Crystal record: RbMn7O12 (Im-3)

The starting structure is that of NaMn7O12 (Im-3), with Na replaced by Rb.

Method
VASP relaxed the atoms and the lattice in PBE+U, with PBE PAW potentials (O, Mn_pv, Rb_sv), a 520 eV cutoff, Gaussian smearing of 0.05 eV, U = 3.9 eV on Mn d and 4×4×4 k-points along the computed cell's own vectors. r2SCAN was run once at that geometry, with no U, from the same starting spins. The spins are collinear and spin–orbit coupling is left out, so no moment has an orbital part. An atom's moment is the part within a sphere round it, so the atoms' moments needn't add up to the cell's. In a test, such moments on V to Ni lay typically 0.2 to 0.4 μB from measured ordered moments. In a test, a search of spin orders like the one below ended with antiparallel spins for three in four known antiferromagnets, and with parallel ones for seven in eight ferromagnets.

Computing times, on virtual CPUs of a shared server
Method | k-points | Work | Runs | Total CPU time
PBE+U (VASP) | 4×4×4 | 1 cell of 20 atoms, relaxed | 5 | 64 min
r2SCAN (VASP) | 4×4×4 | 1 cell of 20 atoms, fixed geometry | 1 | 16 min
A total includes any relaxation, mostly from another method's geometry, and further runs for band edges, spin states, other properties or references, whose cells and meshes can differ.

In a metal, r2SCAN tends to overstate moments. The PBE+U formation energy is against the pure elements, each relaxed by the same method but with no U on Mn. It includes the fitted corrections of Wang et al. (2021) that the Materials Project uses: −0.687 eV for each O and −1.668 eV for each Mn. In a test on known compounds, such values lay typically 0.05 eV per atom from measured enthalpies, and over 0.18 in one case of ten. It doesn't show whether the crystal is stable against other compounds.

Structure
The crystal is cubic (Im-3). Its 20-atom cell in JSON:
{"lattice_angstrom": [[-3.7609, 3.7609, 3.7609], [3.7609, -3.7609, 3.7609], [3.7609, 3.7609, -3.7609]], "species": ["O", "O", "O", "O", "O", "O", "O", "O", "O", "O", "O", "O", "Mn", "Mn", "Mn", "Mn", "Mn", "Mn", "Mn", "Rb"], "fractional": [[0.8128, 0.1311, 0.3183], [0.8128, 0.4945, 0.6817], [0.8689, 0.6817, 0.1872], [0.5055, 0.3183, 0.1872], [0.3183, 0.8128, 0.1311], [0.1872, 0.8689, 0.6817], [0.6817, 0.8128, 0.4945], [0.1872, 0.5055, 0.3183], [0.1311, 0.3183, 0.8128], [0.3183, 0.1872, 0.5055], [0.6817, 0.1872, 0.8689], [0.4945, 0.6817, 0.8128], [0.5, 0.0, 0.0], [0.0, 0.5, 0.0], [0.0, 0.5, 0.5], [0.5, 0.5, 0.5], [0.0, 0.0, 0.5], [0.5, 0.5, 0.0], [0.5, 0.0, 0.5], [0.0, 0.0, 0.0]]}

Spin moments in μB, in the same order of atoms:
PBE+U: −0.12 −0.12 −0.12 −0.12 −0.12 −0.12 −0.12 −0.12 −0.12 −0.12 −0.12 −0.12 3.72 3.72 3.98 3.72 3.72 3.98 3.98 0.00
r2SCAN: −0.02 −0.02 −0.02 −0.02 −0.02 −0.02 −0.02 −0.02 −0.02 −0.02 −0.02 −0.02 3.47 3.47 3.85 3.47 3.47 3.85 3.85 0.00

Results
Net spin moment of the 20-atom cell: PBE+U gives 26.00 μB, r2SCAN gives 25.99 μB
Formation energy: PBE+U gives −1.899 eV/atom
Volume: PBE+U gives 10.64 Å³ per atom

In PBE+U the state given has parallel spins, and no gap or one of under 0.1 eV. Its spins started with sizes of 5 μB on Mn. The crystal was first relaxed from a start with parallel spins, and two other patterns of signs were then tried at that geometry. The first state is the one given. The nearest other had antiparallel spins that don't cancel, with a net moment of 2.00 μB for this cell, and lay 80 meV per atom of Mn above it. An order that wasn't tried may lie lower. The relaxation kept the symmetry of the atoms and their starting spins. Any distortions of under 0.02 Å were then averaged out.